Relaxed structures: ZrTa4C5

Biaxial strain was applied to ZrTa4C5 in the (0001) plane. Positive strain is tensile. Indices refer to the conventional cell of the ordered crystal (R-3m). On the cubic axes of the simpler crystal in which Zr and Ta aren't told apart, (0001) is of the type {111}. The atoms and the rest of the lattice relaxed, so that the only stress is the imposed one.

ZrTa4C5 (R-3m), -1% biaxial strain in the (0001) plane, relaxed in PBE (VASP):
{"group": "R-3m", "cell": {"a": 3.163, "c": 39.456}, "sites": [["C", "3b", 0, 0, 0.5], ["C", "6c", 0, 0, 0.1012], ["C", "6c", 0, 0, 0.2973], ["Ta", "6c", 0, 0, 0.1996], ["Ta", "6c", 0, 0, 0.4016], ["Zr", "3a", 0, 0, 0]]}

ZrTa4C5 (R-3m), -2% biaxial strain in the (0001) plane, relaxed in PBE (VASP):
{"group": "R-3m", "cell": {"a": 3.131, "c": 39.734}, "sites": [["C", "3b", 0, 0, 0.5], ["C", "6c", 0, 0, 0.1011], ["C", "6c", 0, 0, 0.2973], ["Ta", "6c", 0, 0, 0.1995], ["Ta", "6c", 0, 0, 0.4015], ["Zr", "3a", 0, 0, 0]]}

ZrTa4C5 (R-3m), -3% biaxial strain in the (0001) plane, relaxed in PBE (VASP):
{"group": "R-3m", "cell": {"a": 3.099, "c": 40.021}, "sites": [["C", "3b", 0, 0, 0.5], ["C", "6c", 0, 0, 0.1011], ["C", "6c", 0, 0, 0.2973], ["Ta", "6c", 0, 0, 0.1994], ["Ta", "6c", 0, 0, 0.4014], ["Zr", "3a", 0, 0, 0]]}

ZrTa4C5 (R-3m), -3% biaxial strain in the (0001) plane, other dimensions held, relaxed in PBE (VASP):
{"group": "R-3m", "cell": {"a": 3.099, "c": 39.18}, "sites": [["C", "3b", 0, 0, 0.5], ["C", "6c", 0, 0, 0.1011], ["C", "6c", 0, 0, 0.2974], ["Ta", "6c", 0, 0, 0.1995], ["Ta", "6c", 0, 0, 0.4014], ["Zr", "3a", 0, 0, 0]]}
